Relaxed structures: TiHf5NbC7

One point defect at a time was put into TiHf5NbC7: C vacancy (site 5 of 7); Hf vacancy (site 5 of 5); Nb-on-Hf antisite (site 5 of 5). The perfect cell has 42 atoms. Its lattice was held, and the atoms relaxed.

TiHf5NbC7 (Cm), relaxed in r2SCAN:
{"group": "Cm", "cell": {"a": 5.61, "b": 3.239, "c": 18.548, "beta": 95.79}, "sites": [["C", "2a", 0.0741, 0, 0.2224], ["C", "2a", 0.1435, 0.5, 0.9306], ["C", "2a", 0.2127, 0, 0.638], ["C", "2a", 0.2851, 0.5, 0.3549], ["C", "2a", 0.3589, 0, 0.0767], ["C", "2a", 0.4281, 0.5, 0.7843], ["C", "2a", 0.4975, 0, 0.4923], ["Hf", "2a", 0.0012, 0, 0.0039], ["Hf", "2a", 0.0708, 0.5, 0.7123], ["Hf", "2a", 0.2164, 0.5, 0.1497], ["Hf", "2a", 0.286, 0, 0.8581], ["Hf", "2a", 0.3556, 0.5, 0.5663], ["Nb", "2a", 0.141, 0, 0.4224], ["Ti", "2a", 0.4291, 0, 0.288]]}

TiHf5NbC7 (Cm), relaxed in PBEsol:
{"group": "Cm", "cell": {"a": 5.57, "b": 3.216, "c": 18.404, "beta": 95.79}, "sites": [["C", "2a", 0.0743, 0, 0.2229], ["C", "2a", 0.1435, 0.5, 0.9307], ["C", "2a", 0.2127, 0, 0.6379], ["C", "2a", 0.285, 0.5, 0.3545], ["C", "2a", 0.359, 0, 0.077], ["C", "2a", 0.4281, 0.5, 0.7844], ["C", "2a", 0.4973, 0, 0.4919], ["Hf", "2a", 0.0012, 0, 0.0041], ["Hf", "2a", 0.0707, 0.5, 0.7121], ["Hf", "2a", 0.2165, 0.5, 0.1501], ["Hf", "2a", 0.286, 0, 0.8581], ["Hf", "2a", 0.3554, 0.5, 0.5658], ["Nb", "2a", 0.141, 0, 0.4222], ["Ti", "2a", 0.4293, 0, 0.2883]]}

A neutral C vacancy (site 5 of 7) in TiHf5NbC7 (Cm), 42-atom cell, relaxed in r2SCAN:
41
Lattice="0 -5.6099 0 -4.8583 -2.8049 0 1.6194 -0.935 -18.4538" pbc="T T T"
C -3.239 -7.482 -17.165
C -1.618 -4.674 -17.165
C -0.002 -1.869 -17.166
Hf 0 -5.61 -15.868
Hf -1.619 -2.805 -15.868
Hf -3.239 -5.61 -15.825
C -1.614 -6.548 -14.448
C -3.239 -3.733 -14.448
C -0.006 -3.743 -14.448
Hf -3.239 -7.562 -13.179
Hf -1.548 -4.634 -13.179
Hf -0.071 -1.829 -13.18
C 0 -5.61 -11.783
C -1.619 -2.805 -11.783
Hf -1.554 -6.582 -10.388
Hf -0.066 -3.777 -10.388
Hf -3.239 -3.664 -10.388
C -3.239 -7.484 -9.108
C -1.615 -4.673 -9.108
C -0.004 -1.868 -9.107
Nb -3.239 -5.61 -7.829
Nb 0 -5.611 -7.782
Nb -1.619 -2.805 -7.782
C -1.618 -6.546 -6.546
C -3.239 -3.738 -6.546
C -0.001 -3.741 -6.546
Ti -3.239 -7.475 -5.323
Ti -1.623 -4.677 -5.323
Ti 0.004 -1.872 -5.322
C -3.239 -5.61 -4.108
C 0 -5.61 -4.102
C -1.619 -2.805 -4.102
Hf -1.619 -6.545 -2.766
Hf -3.238 -3.738 -2.766
Hf -0.001 -3.741 -2.766
C -3.239 -7.479 -1.416
C -1.62 -4.675 -1.416
C 0 -1.87 -1.413
Hf -3.241 -5.609 -0.077
Hf 0 -5.612 -0.077
Hf -1.618 -2.804 -0.077

A neutral C vacancy (site 5 of 7) in TiHf5NbC7 (Cm), 42-atom cell, relaxed in PBEsol:
41
Lattice="0 -5.5702 0 -4.8239 -2.7851 0 1.608 -0.9284 -18.3096" pbc="T T T"
C -3.216 -7.429 -17.036
C -1.607 -4.641 -17.036
C -0.001 -1.856 -17.036
Hf -3.216 -5.57 -15.701
Hf 0 -5.57 -15.741
Hf -1.608 -2.785 -15.741
C -1.6 -6.503 -14.337
C -3.216 -3.704 -14.338
C -0.008 -3.718 -14.338
Hf -3.216 -7.502 -13.07
Hf -1.543 -4.605 -13.07
Hf -0.065 -1.819 -13.07
C 0.001 -5.57 -11.688
C -1.608 -2.786 -11.688
Hf -1.549 -6.533 -10.302
Hf -0.06 -3.748 -10.302
Hf -3.216 -3.645 -10.302
C -3.216 -7.434 -9.027
C -1.602 -4.638 -9.027
C -0.006 -1.853 -9.026
Nb -3.216 -5.57 -7.76
Nb 0 -5.571 -7.717
Nb -1.607 -2.785 -7.717
C -1.608 -6.499 -6.488
C -3.216 -3.713 -6.488
C 0 -3.714 -6.488
Ti -3.216 -7.423 -5.287
Ti -1.611 -4.644 -5.287
Ti 0.003 -1.858 -5.287
C -3.216 -5.57 -4.084
C 0 -5.57 -4.078
C -1.608 -2.785 -4.078
Hf -1.608 -6.499 -2.752
Hf -3.216 -3.712 -2.752
Hf -0.001 -3.715 -2.752
C -3.216 -7.426 -1.41
C -1.608 -4.642 -1.41
C 0 -1.857 -1.409
Hf -3.218 -5.569 -0.08
Hf 0 -5.572 -0.079
Hf -1.607 -2.784 -0.079

A neutral Hf vacancy (site 5 of 5) in TiHf5NbC7 (Cm), 42-atom cell, relaxed in r2SCAN:
41
Lattice="0 -5.6099 0 -4.8583 -2.8049 0 1.6194 -0.935 -18.4538" pbc="T T T"
C -3.239 -7.586 -17.223
C -1.528 -4.622 -17.223
C -0.092 -1.817 -17.223
Hf 0 -5.61 -15.826
Hf -1.62 -2.805 -15.826
C -1.53 -6.596 -14.416
C -0.089 -3.791 -14.417
C -3.239 -3.637 -14.417
Hf -3.239 -7.45 -13.188
Hf -1.645 -4.69 -13.188
Hf 0.026 -1.885 -13.188
C -3.239 -5.61 -11.796
C 0 -5.61 -11.752
C -1.62 -2.805 -11.752
Hf -1.607 -6.552 -10.47
Hf -3.238 -3.725 -10.47
Hf -0.012 -3.748 -10.47
C -3.239 -7.477 -9.086
C -1.622 -4.676 -9.086
C 0.002 -1.871 -9.084
Nb -3.24 -5.609 -7.815
Nb 0 -5.611 -7.798
Nb -1.618 -2.804 -7.798
C -1.619 -6.545 -6.551
C -3.237 -3.738 -6.552
C -0.001 -3.742 -6.552
Ti -3.239 -7.478 -5.32
Ti -1.621 -4.676 -5.32
Ti 0.001 -1.87 -5.305
C -3.241 -5.609 -4.103
C 0 -5.612 -4.1
C -1.617 -2.803 -4.1
Hf -1.632 -6.538 -2.753
Hf -0.001 -3.755 -2.753
Hf -3.226 -3.732 -2.753
C -3.239 -7.48 -1.432
C -1.619 -4.675 -1.432
C 0 -1.87 -1.384
Hf -3.261 -5.597 -0.031
Hf -1.598 -2.792 -0.03
Hf -0.001 -0.025 -0.03

A neutral Hf vacancy (site 5 of 5) in TiHf5NbC7 (Cm), 42-atom cell, relaxed in PBEsol:
41
Lattice="0 -5.5702 0 -4.8239 -2.7851 0 1.608 -0.9284 -18.3096" pbc="T T T"
C -3.216 -7.518 -17.081
C -1.529 -4.597 -17.081
C -0.079 -1.811 -17.081
Hf 0 -5.57 -15.703
Hf -1.608 -2.785 -15.703
C -1.531 -6.543 -14.316
C -0.077 -3.758 -14.316
C -3.216 -3.625 -14.316
Hf -3.216 -7.402 -13.07
Hf -1.63 -4.655 -13.07
Hf 0.022 -1.869 -13.07
C -3.216 -5.57 -11.707
C 0 -5.57 -11.67
C -1.608 -2.785 -11.67
Hf -1.597 -6.505 -10.373
Hf -3.215 -3.701 -10.373
Hf -0.011 -3.72 -10.373
C -3.216 -7.425 -9.012
C -1.609 -4.643 -9.012
C 0.001 -1.857 -9.011
Nb -3.216 -5.57 -7.745
Nb 0 -5.571 -7.734
Nb -1.607 -2.785 -7.734
C -1.608 -6.498 -6.494
C -3.215 -3.713 -6.494
C 0 -3.715 -6.494
Ti -3.216 -7.426 -5.283
Ti -1.609 -4.643 -5.283
Ti 0 -1.857 -5.272
C -3.217 -5.57 -4.076
C 0 -5.572 -4.075
C -1.607 -2.784 -4.075
Hf -1.619 -6.492 -2.743
Hf -3.205 -3.706 -2.743
Hf -0.001 -3.726 -2.743
C -3.216 -7.427 -1.416
C -1.608 -4.642 -1.416
C 0 -1.857 -1.376
Hf -3.235 -5.559 -0.043
Hf -1.589 -2.774 -0.042
Hf 0 -0.022 -0.042

A neutral Nb-on-Hf antisite (site 5 of 5) in TiHf5NbC7 (Cm), 42-atom cell, relaxed in r2SCAN:
42
Lattice="0 -5.6099 0 -4.8583 -2.8049 0 1.6194 -0.935 -18.4538" pbc="T T T"
C -3.239 -7.455 -17.147
C -1.641 -4.687 -17.147
C 0.022 -1.882 -17.146
Nb -3.239 -5.61 -15.837
Hf 0 -5.61 -15.83
Hf -1.62 -2.805 -15.83
C -1.638 -6.534 -14.502
C -3.239 -3.761 -14.502
C 0.019 -3.729 -14.502
Hf -3.239 -7.48 -13.148
Hf -1.619 -4.675 -13.148
Hf 0 -1.87 -13.148
C -3.239 -5.61 -11.797
C 0 -5.61 -11.792
C -1.619 -2.805 -11.792
Hf -1.62 -6.545 -10.454
Hf -3.238 -3.741 -10.453
Hf 0.001 -3.74 -10.453
C -3.239 -7.48 -9.093
C -1.619 -4.675 -9.093
C 0 -1.87 -9.093
Nb -3.238 -5.61 -7.801
Nb 0 -5.61 -7.8
Nb -1.619 -2.805 -7.8
C -1.619 -6.545 -6.549
C -3.239 -3.74 -6.549
C 0 -3.74 -6.549
Ti -3.239 -7.48 -5.315
Ti -1.62 -4.675 -5.315
Ti 0 -1.87 -5.315
C -3.239 -5.61 -4.095
C 0 -5.61 -4.095
C -1.62 -2.805 -4.095
Hf -1.619 -6.545 -2.76
Hf -3.24 -3.74 -2.76
Hf 0 -3.739 -2.76
C -3.239 -7.48 -1.398
C -1.62 -4.675 -1.398
C 0 -1.87 -1.395
Hf -3.239 -5.61 -0.064
Hf -0.001 -5.609 -0.064
Hf -1.62 -2.805 -0.064

A neutral Nb-on-Hf antisite (site 5 of 5) in TiHf5NbC7 (Cm), 42-atom cell, relaxed in PBEsol:
42
Lattice="0 -5.5702 0 -4.8239 -2.7851 0 1.608 -0.9284 -18.3096" pbc="T T T"
C -3.216 -7.403 -17.015
C -1.629 -4.654 -17.015
C 0.021 -1.869 -17.015
Nb -3.216 -5.57 -15.712
Hf 0 -5.57 -15.708
Hf -1.608 -2.785 -15.708
C -1.627 -6.488 -14.389
C -3.216 -3.735 -14.389
C 0.019 -3.703 -14.389
Hf -3.216 -7.428 -13.043
Hf -1.607 -4.642 -13.043
Hf 0 -1.857 -13.043
C -3.216 -5.57 -11.702
C 0 -5.57 -11.697
C -1.608 -2.785 -11.697
Hf -1.608 -6.498 -10.364
Hf -3.215 -3.715 -10.364
Hf 0.001 -3.714 -10.364
C -3.216 -7.427 -9.015
C -1.607 -4.642 -9.015
C 0 -1.857 -9.014
Nb -3.215 -5.571 -7.735
Nb 0 -5.571 -7.734
Nb -1.607 -2.785 -7.734
C -1.608 -6.499 -6.491
C -3.216 -3.713 -6.491
C 0 -3.714 -6.491
Ti -3.216 -7.427 -5.278
Ti -1.608 -4.642 -5.278
Ti 0 -1.857 -5.278
C -3.216 -5.57 -4.072
C 0 -5.57 -4.072
C -1.608 -2.785 -4.072
Hf -1.607 -6.499 -2.744
Hf -3.217 -3.714 -2.745
Hf 0 -3.712 -2.745
C -3.216 -7.427 -1.393
C -1.608 -4.642 -1.393
C 0 -1.857 -1.39
Hf -3.216 -5.57 -0.066
Hf -0.001 -5.569 -0.066
Hf -1.609 -2.785 -0.066
